Relaxed structures: FeCo4Ni2

Films of FeCo4Ni2 with (11-20) faces were cut to different thicknesses. Each has the bulk's composition, and bare surfaces. The in-plane lattice was held at the bulk's, and all atoms relaxed.

FeCo4Ni2 (R3m), spin-polarized, relaxed in r2SCAN:
{"group": "R3m", "cell": {"a": 2.474, "c": 42.989}, "sites": [["Co", "3a", 0, 0, 0.2861], ["Co", "3a", 0, 0, 0.4269], ["Co", "3a", 0, 0, 0.7139], ["Co", "3a", 0, 0, 0.8585], ["Fe", "3a", 0, 0, 0.1425], ["Ni", "3a", 0, 0, 0.5723], ["Ni", "3a", 0, 0, 0.9998]]}

The (11-20) surface of FeCo4Ni2 (R3m), 3.7 Å film, spin-polarized, relaxed in PBEsol:
21
Lattice="14.1825 0.0001 0 -0.4241 4.2265 0 0 0 15.4525" pbc="T T F"
Fe 5.803 2.722 6.533
Ni 10.122 0.302 6.581
Co 1.936 0.907 6.609
Co 7.962 1.49 6.615
Ni 13.964 2.104 6.577
Co 11.83 3.321 6.606
Co 3.619 3.953 6.614
Fe 6.028 0.595 7.726
Co 12.047 1.209 7.726
Co 3.829 1.833 7.726
Ni 9.919 2.423 7.726
Co 1.688 3.04 7.726
Co 7.798 3.582 7.726
Ni 13.747 4.213 7.726
Co 1.936 0.907 8.843
Co 7.962 1.49 8.838
Co 11.83 3.321 8.847
Co 3.619 3.953 8.839
Ni 10.122 0.302 8.872
Ni 13.964 2.104 8.876
Fe 5.803 2.722 8.92

The (11-20) surface of FeCo4Ni2 (R3m), 3.7 Å film, spin-polarized, relaxed in r2SCAN:
21
Lattice="14.4023 0.0099 0 -0.4277 4.2628 0 0 0 15.4525" pbc="T T F"
Fe 5.913 2.828 6.466
Ni 10.271 0.236 6.593
Co 1.965 0.968 6.628
Co 8.105 1.409 6.6
Ni 14.175 2.091 6.587
Co 12.015 3.3 6.589
Co 3.704 4.133 6.61
Fe 6.121 0.683 7.726
Co 12.215 1.177 7.726
Co 3.903 2.035 7.726
Ni 10.087 2.38 7.726
Co 1.666 3.102 7.726
Co 7.895 3.486 7.726
Ni 13.941 4.218 7.726
Co 1.965 0.968 8.824
Co 3.704 4.133 8.842
Ni 10.271 0.236 8.86
Co 8.105 1.409 8.853
Ni 14.175 2.091 8.865
Co 12.015 3.3 8.863
Fe 5.913 2.828 8.986

The (11-20) surface of FeCo4Ni2 (R3m), 4.9 Å film, spin-polarized, relaxed in PBEsol:
28
Lattice="14.1825 0.0001 0 -0.4241 4.2265 0 0 0 16.6788" pbc="T T F"
Fe 5.812 2.739 6.454
Ni 10.109 0.248 6.605
Co 1.93 0.949 6.649
Co 7.962 1.426 6.642
Ni -0.213 2.122 6.611
Co 3.635 4.015 6.639
Co 11.829 3.297 6.655
Ni 14.177 0.005 7.667
Fe 6.009 0.623 7.668
Co 12.035 1.187 7.677
Co 3.863 1.899 7.656
Ni 9.894 2.371 7.667
Co 1.743 3.065 7.686
Co 7.736 3.529 7.66
Ni 10.106 0.257 9.012
Co 1.955 0.951 8.993
Co 7.948 1.416 9.019
Ni 13.965 2.118 9.012
Fe 5.797 2.736 9.01
Co 11.823 3.3 9.002
Co 3.65 4.012 9.023
Co 12.041 1.184 10.024
Co 3.847 1.901 10.04
Co 1.718 3.063 10.03
Co 7.75 3.539 10.036
Ni -0.001 0.008 10.068
Ni 9.897 2.362 10.073
Fe 6.024 0.625 10.225

The (11-20) surface of FeCo4Ni2 (R3m), 4.9 Å film, spin-polarized, relaxed in r2SCAN:
28
Lattice="14.4023 0.0099 0 -0.4277 4.2628 0 0 0 16.6788" pbc="T T F"
Fe 5.92 2.869 6.342
Ni 10.251 0.147 6.629
Co 8.077 1.337 6.576
Ni 14.188 2.132 6.641
Co 3.765 4.197 6.617
Co 1.973 1.026 6.673
Co 12.002 3.264 6.651
Co 3.903 2.086 7.622
Ni 10.05 2.285 7.642
Co 7.858 3.406 7.647
Ni 13.963 4.264 7.631
Fe 6.109 0.752 7.661
Co 12.216 1.127 7.665
Co 1.736 3.158 7.686
Ni 10.264 0.153 9.037
Co 1.949 1.027 8.993
Co 8.072 1.274 9.032
Ni 14.177 2.133 9.048
Fe 5.895 2.884 9.017
Co 12.002 3.259 9.014
Co 3.689 4.217 9.057
Co 12.216 1.133 10.028
Ni 10.037 2.278 10.05
Co 1.759 3.158 10.005
Ni 13.974 4.263 10.038
Co 3.979 2.066 10.062
Co 7.863 3.468 10.103
Fe 6.134 0.737 10.337

The (11-20) surface of FeCo4Ni2 (R3m), 6.1 Å film, spin-polarized, relaxed in PBEsol:
35
Lattice="14.1825 0.0001 0 -0.4241 4.2265 0 0 0 17.9051" pbc="T T F"
Fe 5.825 2.746 6.446
Ni 10.119 0.283 6.6
Co 1.931 0.924 6.624
Co 7.957 1.46 6.626
Ni 13.964 2.108 6.598
Co 11.831 3.313 6.635
Co 3.625 3.956 6.61
Fe 5.998 0.622 7.649
Co 12.044 1.199 7.705
Co 3.849 1.854 7.682
Ni 9.902 2.4 7.675
Co 1.724 3.049 7.684
Co 7.764 3.562 7.666
Ni -0.424 4.219 7.676
Ni 10.101 0.28 8.953
Co 1.971 0.921 8.953
Co 7.931 1.47 8.953
Ni -0.211 2.112 8.953
Fe 5.798 2.752 8.953
Co 11.824 3.311 8.953
Co 3.623 3.956 8.953
Co 12.044 1.199 10.2
Co 3.849 1.854 10.223
Ni 9.902 2.4 10.23
Co 1.724 3.049 10.221
Co 7.764 3.562 10.24
Ni -0.424 4.219 10.229
Fe 5.998 0.622 10.256
Ni 10.119 0.283 11.305
Co 1.931 0.924 11.281
Co 7.957 1.46 11.28
Ni 13.964 2.108 11.307
Co 11.831 3.313 11.27
Co 3.625 3.956 11.295
Fe 5.825 2.746 11.459

The (11-20) surface of FeCo4Ni2 (R3m), 6.1 Å film, spin-polarized, relaxed in r2SCAN:
35
Lattice="14.4023 0.0099 0 -0.4277 4.2628 0 0 0 17.9051" pbc="T T F"
Fe 5.967 2.988 6.303
Co 8.102 1.344 6.515
Ni 10.266 0.139 6.62
Ni 14.178 2.112 6.623
Co 12.01 3.261 6.647
Co 3.773 4.107 6.64
Co 1.973 0.961 6.65
Fe 6.107 0.889 7.6
Co 7.858 3.43 7.634
Co 12.215 1.12 7.701
Co 3.896 2.026 7.669
Ni 10.051 2.275 7.688
Co 1.708 3.108 7.705
Ni 13.961 4.242 7.677
Ni 10.244 0.142 8.953
Co 1.985 1.009 8.953
Co 8.087 1.345 8.953
Ni 14.178 2.121 8.953
Fe 5.854 3.033 8.953
Co 12.009 3.262 8.953
Co 3.644 4.149 8.953
Co 12.215 1.12 10.204
Co 3.896 2.026 10.236
Ni 10.051 2.275 10.217
Co 1.708 3.108 10.2
Ni 13.961 4.242 10.228
Fe 6.107 0.889 10.305
Co 7.858 3.43 10.271
Ni 10.266 0.139 11.285
Co 1.973 0.961 11.255
Ni 14.178 2.112 11.282
Co 12.01 3.261 11.258
Co 3.773 4.107 11.265
Co 8.102 1.344 11.39
Fe 5.967 2.988 11.602
